Magnetic moments of GdCo2Sn4 (Pnma)

The starting structure is that of LaRh2Sn4 (Pnma), with La replaced by Gd, and Rh replaced by Co.

Method
VASP relaxed the atoms and the lattice in PBE+U, with PBE PAW potentials (Co, Sn_d, Gd), a 520 eV cutoff, Gaussian smearing of 0.1 eV, U = 6 eV on Gd f and 2×6×4 k-points along the computed cell's own vectors. The spins are collinear and spin–orbit coupling is left out, so no moment has an orbital part. An atom's moment is the part within a sphere round it, so the atoms' moments needn't add up to the cell's. In a test, a search of spin orders like the one below ended with antiparallel spins for three in four known antiferromagnets, and with parallel ones for seven in eight ferromagnets.

Computing times, on virtual CPUs of a shared Intel Xeon server
Method | k-points | Work | Runs | Total CPU time
PBE+U (VASP) | 2×6×4 | 1 cell of 28 atoms, relaxed | 4 | 78 h
A total includes any relaxation, mostly from another method's geometry, and further runs for band edges, spin states, other properties or references, whose cells and meshes can differ.

The PBE+U formation energy is against the pure elements, each relaxed by the same method, and has no fitted corrections. In a test on known compounds, such values lay typically 0.05 eV per atom from measured enthalpies, and over 0.18 in one case of ten. It doesn't show whether the crystal is stable against other compounds.

Structure
The crystal is orthorhombic (Pnma). Its 28-atom cell in fractional coordinates:
a, b, c = 18.238, 4.354, 7.108 Å; α, β, γ = 90°, 90°, 90°
Co 0.0356 0.25 0.2505
Co 0.5356 0.25 0.2495
Co 0.9644 0.75 0.7495
Co 0.4644 0.75 0.7505
Co 0.2861 0.25 0.014
Co 0.7861 0.25 0.486
Co 0.7139 0.75 0.986
Co 0.2139 0.75 0.514
Sn 0.1801 0.25 0.2986
Sn 0.6801 0.25 0.2014
Sn 0.8199 0.75 0.7014
Sn 0.3199 0.75 0.7986
Sn 0.1985 0.25 0.7173
Sn 0.6985 0.25 0.7827
Sn 0.8015 0.75 0.2827
Sn 0.3015 0.75 0.2173
Sn 0.029 0.25 0.8652
Sn 0.529 0.25 0.6348
Sn 0.971 0.75 0.1348
Sn 0.471 0.75 0.3652
Sn 0.9314 0.25 0.5115
Sn 0.4314 0.25 0.9885
Sn 0.0686 0.75 0.4885
Sn 0.5686 0.75 0.0115
Gd 0.8582 0.25 0.0062
Gd 0.3582 0.25 0.4938
Gd 0.1418 0.75 0.9938
Gd 0.6418 0.75 0.5062

Spin moments in μB, in the same order of atoms:
PBE+U: −0.06 −0.06 −0.06 −0.06 −0.07 −0.07 −0.07 −0.07 −0.01 −0.01 −0.01 −0.01 −0.01 −0.01 −0.01 −0.01 −0.01 −0.01 −0.01 −0.01 −0.01 −0.01 −0.01 −0.01 6.92 6.92 6.92 6.92

Results
Net spin moment of the 28-atom cell: PBE+U gives 28.21 μB
Formation energy: PBE+U gives −0.283 eV/atom
Volume: PBE+U gives 20.16 Å³ per atom

In PBE+U the state given has parallel spins, and no gap or one of under 0.1 eV. Its spins started with sizes of 2.5 μB on Co and 7 μB on Gd. The crystal was first relaxed from a start with the spin of Gd opposed to those of the 3d metals, and two other patterns of signs were then tried at that geometry. The first state is the one given. The nearest other had antiparallel spins that cancel, and lay within 1 meV per atom of Gd of it, above or below. So small a difference leaves the true order open. The relaxation kept the symmetry of the atoms and their starting spins. Any distortions of under 0.02 Å were then averaged out.